Relaxed structures: BiCoO3

Biaxial strain was applied to BiCoO3 in the (0001) plane. Positive strain is tensile. The atoms and the rest of the lattice relaxed, so that the only stress is the imposed one.

BiCoO3 (R3c), -2% biaxial strain in the (0001) plane, relaxed in PBEsol (VASP):
{"group": "R3c", "cell": {"a": 5.298, "c": 13.162}, "sites": [["Bi", "6a", 0, 0, 0.0146], ["Co", "6a", 0, 0, 0.2812], ["O", "18b", 0.0166, 0.4442, 0.0424]]}

BiCoO3 (R3c), -1% biaxial strain in the (0001) plane, relaxed in PBEsol (VASP):
{"group": "R3c", "cell": {"a": 5.352, "c": 13.008}, "sites": [["Bi", "6a", 0, 0, 0.4846], ["Co", "6a", 0, 0, 0.2193], ["O", "18b", 0.109, 0.3508, 0.291]]}

BiCoO3 (R3c), +1% biaxial strain in the (0001) plane, relaxed in PBEsol (VASP):
{"group": "R3c", "cell": {"a": 5.46, "c": 12.725}, "sites": [["Bi", "6a", 0, 0, 0.4832], ["Co", "6a", 0, 0, 0.2203], ["O", "18b", 0.1056, 0.3524, 0.2912]]}

BiCoO3 (R3c), +2% biaxial strain in the (0001) plane, relaxed in PBEsol (VASP):
{"group": "R3c", "cell": {"a": 5.514, "c": 12.596}, "sites": [["Bi", "6a", 0, 0, 0.4826], ["Co", "6a", 0, 0, 0.2207], ["O", "18b", 0.1041, 0.353, 0.2912]]}

BiCoO3 (R3c), +2% biaxial strain in the (0001) plane, other dimensions held, relaxed in PBEsol (VASP):
{"group": "R3c", "cell": {"a": 5.514, "c": 12.863}, "sites": [["Bi", "6a", 0, 0, 0.4858], ["Co", "6a", 0, 0, 0.2199], ["O", "18b", 0.1051, 0.3527, 0.2904]]}
